Relaxed structures: MgHg2Zn2Te5

In MgHg2Zn2Te5, every Zn atom was replaced by Be or Cd. Each began in the structure of MgHg2Zn2Te5, and the atoms and the lattice relaxed within its symmetry.

MgHg2Zn2Te5 (R3m), relaxed in r2SCAN (VASP):
{"group": "R3m", "cell": {"a": 4.505, "c": 110.372}, "sites": [["Hg", "3a", 0, 0, 0.0506], ["Hg", "3a", 0, 0, 0.4502], ["Hg", "3a", 0, 0, 0.5505], ["Hg", "3a", 0, 0, 0.648], ["Mg", "3a", 0, 0, 0.3498], ["Mg", "3a", 0, 0, 0.8497], ["Te", "3a", 0, 0, 0.025], ["Te", "3a", 0, 0, 0.1265], ["Te", "3a", 0, 0, 0.2268], ["Te", "3a", 0, 0, 0.3245], ["Te", "3a", 0, 0, 0.4246], ["Te", "3a", 0, 0, 0.5249], ["Te", "3a", 0, 0, 0.6224], ["Te", "3a", 0, 0, 0.727], ["Te", "3a", 0, 0, 0.8243], ["Te", "3a", 0, 0, 0.9245], ["Zn", "3a", 0, 0, 0.1504], ["Zn", "3a", 0, 0, 0.2507], ["Zn", "3a", 0, 0, 0.751], ["Zn", "3a", 0, 0, 0.9486]]}

MgHg2Zn2Te5 (R3m), relaxed in PBEsol (VASP):
{"group": "R3m", "cell": {"a": 4.475, "c": 109.489}, "sites": [["Hg", "3a", 0, 0, 0.0507], ["Hg", "3a", 0, 0, 0.4502], ["Hg", "3a", 0, 0, 0.5507], ["Hg", "3a", 0, 0, 0.6479], ["Mg", "3a", 0, 0, 0.3497], ["Mg", "3a", 0, 0, 0.8497], ["Te", "3a", 0, 0, 0.0251], ["Te", "3a", 0, 0, 0.1264], ["Te", "3a", 0, 0, 0.2268], ["Te", "3a", 0, 0, 0.3243], ["Te", "3a", 0, 0, 0.4246], ["Te", "3a", 0, 0, 0.5251], ["Te", "3a", 0, 0, 0.6223], ["Te", "3a", 0, 0, 0.7269], ["Te", "3a", 0, 0, 0.8241], ["Te", "3a", 0, 0, 0.9245], ["Zn", "3a", 0, 0, 0.1504], ["Zn", "3a", 0, 0, 0.2508], ["Zn", "3a", 0, 0, 0.751], ["Zn", "3a", 0, 0, 0.9487]]}

MgHg2Be2Te5 (R3m), relaxed in PBEsol (VASP):
{"group": "R3m", "cell": {"a": 4.334, "c": 107.649}, "sites": [["Be", "3a", 0, 0, 0.1501], ["Be", "3a", 0, 0, 0.2513], ["Be", "3a", 0, 0, 0.7516], ["Be", "3a", 0, 0, 0.947], ["Hg", "3a", 0, 0, 0.0517], ["Hg", "3a", 0, 0, 0.4501], ["Hg", "3a", 0, 0, 0.5515], ["Hg", "3a", 0, 0, 0.6456], ["Mg", "3a", 0, 0, 0.3492], ["Mg", "3a", 0, 0, 0.849], ["Te", "3a", 0, 0, 0.026], ["Te", "3a", 0, 0, 0.1278], ["Te", "3a", 0, 0, 0.229], ["Te", "3a", 0, 0, 0.3235], ["Te", "3a", 0, 0, 0.4244], ["Te", "3a", 0, 0, 0.5258], ["Te", "3a", 0, 0, 0.6199], ["Te", "3a", 0, 0, 0.7292], ["Te", "3a", 0, 0, 0.8231], ["Te", "3a", 0, 0, 0.9244]]}

MgHg2Cd2Te5 (R3m), relaxed in r2SCAN (VASP):
{"group": "R3m", "cell": {"a": 4.639, "c": 112.964}, "sites": [["Cd", "3a", 0, 0, 0.1504], ["Cd", "3a", 0, 0, 0.25], ["Cd", "3a", 0, 0, 0.75], ["Cd", "3a", 0, 0, 0.9502], ["Hg", "3a", 0, 0, 0.0496], ["Hg", "3a", 0, 0, 0.4501], ["Hg", "3a", 0, 0, 0.5496], ["Hg", "3a", 0, 0, 0.6503], ["Mg", "3a", 0, 0, 0.3503], ["Mg", "3a", 0, 0, 0.8503], ["Te", "3a", 0, 0, 0.0243], ["Te", "3a", 0, 0, 0.1252], ["Te", "3a", 0, 0, 0.2248], ["Te", "3a", 0, 0, 0.3255], ["Te", "3a", 0, 0, 0.4249], ["Te", "3a", 0, 0, 0.5243], ["Te", "3a", 0, 0, 0.6251], ["Te", "3a", 0, 0, 0.7248], ["Te", "3a", 0, 0, 0.8255], ["Te", "3a", 0, 0, 0.925]]}

MgHg2Cd2Te5 (R3m), relaxed in PBEsol (VASP):
{"group": "R3m", "cell": {"a": 4.603, "c": 111.916}, "sites": [["Cd", "3a", 0, 0, 0.1503], ["Cd", "3a", 0, 0, 0.25], ["Cd", "3a", 0, 0, 0.75], ["Cd", "3a", 0, 0, 0.9501], ["Hg", "3a", 0, 0, 0.0497], ["Hg", "3a", 0, 0, 0.4501], ["Hg", "3a", 0, 0, 0.5498], ["Hg", "3a", 0, 0, 0.6502], ["Mg", "3a", 0, 0, 0.3502], ["Mg", "3a", 0, 0, 0.8502], ["Te", "3a", 0, 0, 0.0245], ["Te", "3a", 0, 0, 0.1252], ["Te", "3a", 0, 0, 0.2249], ["Te", "3a", 0, 0, 0.3253], ["Te", "3a", 0, 0, 0.4249], ["Te", "3a", 0, 0, 0.5245], ["Te", "3a", 0, 0, 0.625], ["Te", "3a", 0, 0, 0.7249], ["Te", "3a", 0, 0, 0.8253], ["Te", "3a", 0, 0, 0.9249]]}

MgHg2Cd2Te5 (R3m), held on the lattice of MgHg2Zn2Te5, relaxed in r2SCAN (VASP):
{"group": "R3m", "cell": {"a": 4.504, "c": 110.366}, "sites": [["Cd", "3a", 0, 0, 0.1504], ["Cd", "3a", 0, 0, 0.2499], ["Cd", "3a", 0, 0, 0.7499], ["Cd", "3a", 0, 0, 0.9501], ["Hg", "3a", 0, 0, 0.0494], ["Hg", "3a", 0, 0, 0.4501], ["Hg", "3a", 0, 0, 0.5494], ["Hg", "3a", 0, 0, 0.6503], ["Mg", "3a", 0, 0, 0.3503], ["Mg", "3a", 0, 0, 0.8503], ["Te", "3a", 0, 0, 0.0242], ["Te", "3a", 0, 0, 0.1254], ["Te", "3a", 0, 0, 0.2248], ["Te", "3a", 0, 0, 0.3257], ["Te", "3a", 0, 0, 0.4249], ["Te", "3a", 0, 0, 0.5242], ["Te", "3a", 0, 0, 0.6252], ["Te", "3a", 0, 0, 0.7248], ["Te", "3a", 0, 0, 0.8256], ["Te", "3a", 0, 0, 0.925]]}

MgHg2Cd2Te5 (R3m), held on the lattice of MgHg2Zn2Te5, relaxed in PBEsol (VASP):
{"group": "R3m", "cell": {"a": 4.475, "c": 109.488}, "sites": [["Cd", "3a", 0, 0, 0.0499], ["Cd", "3a", 0, 0, 0.2501], ["Cd", "3a", 0, 0, 0.7501], ["Cd", "3a", 0, 0, 0.8497], ["Hg", "3a", 0, 0, 0.3498], ["Hg", "3a", 0, 0, 0.4504], ["Hg", "3a", 0, 0, 0.5499], ["Hg", "3a", 0, 0, 0.9505], ["Mg", "3a", 0, 0, 0.1497], ["Mg", "3a", 0, 0, 0.6497], ["Te", "3a", 0, 0, 0.075], ["Te", "3a", 0, 0, 0.1745], ["Te", "3a", 0, 0, 0.2751], ["Te", "3a", 0, 0, 0.3749], ["Te", "3a", 0, 0, 0.4756], ["Te", "3a", 0, 0, 0.5751], ["Te", "3a", 0, 0, 0.6745], ["Te", "3a", 0, 0, 0.7751], ["Te", "3a", 0, 0, 0.8747], ["Te", "3a", 0, 0, 0.9757]]}
